Relaxed structures: SnO2

In a sheet of SnO2, every O atom was replaced by Se or Te. Each began in the structure of SnO2, and the atoms and the in-plane lattice relaxed within its symmetry.

A sheet of SnTe2, relaxed in r2SCAN (VASP):
3
Lattice="4.121 0 0 -2.0605 3.5689 0 0 0 15.7902" pbc="T T F"
Te 0 0 6.145
Sn 2.06 1.19 7.895
Te 0 2.379 9.645
